Monoclinic Zn2Ge2Sb3As from first principles

Zn2Ge2Sb3As was modelled from ZnGeAs2 (I-42d) by replacing 75% of the As by Sb in an ordered pattern.

How was it computed?
The geometry is from PBEsol (VASP, 500 eV cutoff) under symmetry constraints. Values from the hybrid HSE06 (VASP) and the machine-learned potential MACE-MPA-0 follow a separate relaxation.

Computing times, on virtual CPUs of a shared Intel Xeon server
Method | k-points | One run
PBEsol (VASP) | 6×6×6 | 3.3 min on 2 CPUs
HSE06 (VASP) | 3×3×3 | 6.2 min on 16 CPUs
MACE-MPA-0 | n/a | under 1 s on 1 CPU
One run is the wall time to compute the 8-atom cell from scratch, at fixed geometry with those k-points, plus any analysis of its bands, orbitals and charges, which differs between methods. Semilocal runs correct the energies, forces and stresses of HSE06 (VASP) for a coarse k-mesh, and a single run's time leaves them out.

Spin-orbit coupling is left out of the properties listed below, though the crystal holds Sb. The HSE06 k-mesh is coarse, which can put its gap about 0.1 eV off.

Where are the atoms?
data_Zn2Ge2Sb3As
_symmetry_space_group_name_H-M 'C2'
_symmetry_Int_Tables_number 5
_cell_length_a 13.255
_cell_length_b 5.998
_cell_length_c 5.979
_cell_angle_alpha 90
_cell_angle_beta 116.35
_cell_angle_gamma 90
loop_
_atom_site_label
_atom_site_fract_x
_atom_site_fract_y
_atom_site_fract_z
Zn1 0.3812 0.3606 0.1453
Ge1 0.1215 0.3879 0.3831
Sb1 0.2505 0.6264 0.2418
Sb2 0 0.1236 0
As1 0 0.6267 0.5

Zn has 1 As at 2.45 and 3 Sb at 2.60 to 2.63 Å; Ge has 1 As at 2.48 and 3 Sb at 2.64 to 2.66 Å.

What does the calculation predict?
Property | PBEsol | HSE06 | MACE-MPA-0
Band gap (eV) | 0.00 | 0.57 | n/a
Formation energy (eV/atom) | 0.000 | −0.099 | −0.026
Volume per atom (Å³) | 26.63 | 26.95 | 27.80
Bulk modulus (GPa) | 55 | n/a | 49
Shear modulus (GPa) | 29 | n/a | 18
Debye temperature from elasticity (K) | 255 | n/a | 201

It has no band gap in PBEsol.

What is known of its stability?
At 0 K, PBEsol finds no imaginary vibration at the zone centre. Its PBEsol energy of mixing from ZnGeAs2 and ZnGeSb2 in the I-42d structure is +11 meV/atom.